Relaxed structures: VNbMo2O10

In VNbMo2O10, every V atom was replaced by Ti, Co or Ru. Each began in the structure of VNbMo2O10, and the atoms and the lattice relaxed within its symmetry.

VNbMo2O10 (P4mm), spin-polarized, relaxed in PBE (GPAW) (doubtful):
{"group": "P4mm", "cell": {"a": 6.801, "c": 4.448}, "sites": [["Mo", "2c", 0, 0.5, 0.5095], ["Nb", "1b", 0.5, 0.5, 0.1735], ["O", "1a", 0, 0, 0.1884], ["O", "1b", 0.5, 0.5, 0.7822], ["O", "4e", 0, 0.2835, 0.7316], ["O", "4f", 0.2124, 0.5, 0.2708], ["V", "1a", 0, 0, 0.8271]]}
